Relaxed structures: NbMoSSe3

In NbMoSSe3, one Mo atom in 6 (next to 6 Se) was replaced by Fe or In. All runs used one cell of 36 atoms, in which the atoms and the lattice relaxed.

NbMoSSe3 (P3m1), relaxed in r2SCAN+rVV10 (VASP):
{"group": "P3m1", "cell": {"a": 3.353, "c": 25.606}, "sites": [["Mo", "1c", "2/3", "1/3", 0.1287], ["Mo", "1c", "2/3", "1/3", 0.6192], ["Nb", "1b", "1/3", "2/3", 0.3726], ["Nb", "1b", "1/3", "2/3", 0.8745], ["S", "1b", "1/3", "2/3", 0.5614], ["S", "1c", "2/3", "1/3", 0.3133], ["Se", "1b", "1/3", "2/3", 0.0646], ["Se", "1b", "1/3", "2/3", 0.1928], ["Se", "1b", "1/3", "2/3", 0.684], ["Se", "1c", "2/3", "1/3", 0.44], ["Se", "1c", "2/3", "1/3", 0.8079], ["Se", "1c", "2/3", "1/3", 0.9409]]}

NbMoSSe3 (P3m1), relaxed in rev-vdW-DF2 (VASP):
{"group": "P3m1", "cell": {"a": 3.342, "c": 25.444}, "sites": [["Mo", "1b", "1/3", "2/3", 0.3809], ["Mo", "1b", "1/3", "2/3", 0.8713], ["Nb", "1c", "2/3", "1/3", 0.1255], ["Nb", "1c", "2/3", "1/3", 0.6275], ["S", "1b", "1/3", "2/3", 0.6878], ["S", "1c", "2/3", "1/3", 0.4395], ["Se", "1b", "1/3", "2/3", 0.0578], ["Se", "1b", "1/3", "2/3", 0.1933], ["Se", "1b", "1/3", "2/3", 0.559], ["Se", "1c", "2/3", "1/3", 0.3149], ["Se", "1c", "2/3", "1/3", 0.806], ["Se", "1c", "2/3", "1/3", 0.9366]]}

Fe substituting for Mo (next to 6 Se) in NbMoSSe3 (P3m1), 1 in 6, spin-polarized, relaxed in r2SCAN+rVV10 (VASP):
{"group": "P31m", "cell": {"a": 5.812, "c": 25.395}, "sites": [["Fe", "1a", 0, 0, 0.1286], ["Mo", "1a", 0, 0, 0.6193], ["Mo", "2b", "1/3", "2/3", 0.1286], ["Mo", "2b", "1/3", "2/3", 0.6193], ["Nb", "3c", 0, 0.3334, 0.3708], ["Nb", "3c", 0, 0.3335, 0.8764], ["S", "1a", 0, 0, 0.3111], ["S", "2b", "1/3", "2/3", 0.3108], ["S", "3c", 0, 0.3333, 0.5609], ["Se", "1a", 0, 0, 0.4387], ["Se", "1a", 0, 0, 0.8094], ["Se", "1a", 0, 0, 0.9431], ["Se", "2b", "1/3", "2/3", 0.4385], ["Se", "2b", "1/3", "2/3", 0.8094], ["Se", "2b", "1/3", "2/3", 0.9435], ["Se", "3c", 0, 0.3232, 0.1915], ["Se", "3c", 0, 0.3237, 0.0657], ["Se", "3c", 0, 0.3333, 0.6846]]}

Fe substituting for Mo (next to 6 Se) in NbMoSSe3 (P3m1), 1 in 6, spin-polarized, relaxed in rev-vdW-DF2 (VASP):
{"group": "P31m", "cell": {"a": 5.783, "c": 25.181}, "sites": [["Fe", "1a", 0, 0, 0.1288], ["Mo", "1a", 0, 0, 0.6192], ["Mo", "2b", "1/3", "2/3", 0.129], ["Mo", "2b", "1/3", "2/3", 0.6192], ["Nb", "3c", 0, 0.3334, 0.37], ["Nb", "3c", 0, 0.3336, 0.8767], ["S", "1a", 0, 0, 0.3092], ["S", "2b", "1/3", "2/3", 0.3088], ["S", "3c", 0, 0.3333, 0.5599], ["Se", "1a", 0, 0, 0.4393], ["Se", "1a", 0, 0, 0.8083], ["Se", "1a", 0, 0, 0.9447], ["Se", "2b", "1/3", "2/3", 0.4391], ["Se", "2b", "1/3", "2/3", 0.8083], ["Se", "2b", "1/3", "2/3", 0.9453], ["Se", "3c", 0, 0.3194, 0.1929], ["Se", "3c", 0, 0.3199, 0.0649], ["Se", "3c", 0, 0.3333, 0.6859]]}

In substituting for Mo (next to 6 Se) in NbMoSSe3 (P3m1), 1 in 6, relaxed in r2SCAN+rVV10 (VASP):
{"group": "P31m", "cell": {"a": 5.878, "c": 25.583}, "sites": [["In", "1a", 0, 0, 0.1289], ["Mo", "1a", 0, 0, 0.6193], ["Mo", "2b", "1/3", "2/3", 0.1286], ["Mo", "2b", "1/3", "2/3", 0.6193], ["Nb", "3c", 0, 0.3331, 0.8738], ["Nb", "3c", 0, 0.3332, 0.3732], ["S", "1a", 0, 0, 0.3142], ["S", "2b", "1/3", "2/3", 0.3147], ["S", "3c", 0, 0.3333, 0.5618], ["Se", "1a", 0, 0, 0.4402], ["Se", "1a", 0, 0, 0.8077], ["Se", "1a", 0, 0, 0.94], ["Se", "2b", "1/3", "2/3", 0.4403], ["Se", "2b", "1/3", "2/3", 0.8077], ["Se", "2b", "1/3", "2/3", 0.9395], ["Se", "3c", 0, 0.3333, 0.6837], ["Se", "3c", 0, 0.3665, 0.0617], ["Se", "3c", 0, 0.3675, 0.1955]]}

In substituting for Mo (next to 6 Se) in NbMoSSe3 (P3m1), 1 in 6, relaxed in rev-vdW-DF2 (VASP):
{"group": "P31m", "cell": {"a": 5.856, "c": 25.373}, "sites": [["In", "1a", 0, 0, 0.1291], ["Mo", "1a", 0, 0, 0.6191], ["Mo", "2b", "1/3", "2/3", 0.1287], ["Mo", "2b", "1/3", "2/3", 0.6191], ["Nb", "3c", 0, 0.333, 0.8741], ["Nb", "3c", 0, 0.3332, 0.3729], ["S", "1a", 0, 0, 0.3128], ["S", "2b", "1/3", "2/3", 0.3134], ["S", "3c", 0, 0.3333, 0.5607], ["Se", "1a", 0, 0, 0.4412], ["Se", "1a", 0, 0, 0.8066], ["Se", "1a", 0, 0, 0.9417], ["Se", "2b", "1/3", "2/3", 0.4413], ["Se", "2b", "1/3", "2/3", 0.8066], ["Se", "2b", "1/3", "2/3", 0.941], ["Se", "3c", 0, 0.3333, 0.6848], ["Se", "3c", 0, 0.368, 0.0601], ["Se", "3c", 0, 0.3694, 0.1973]]}
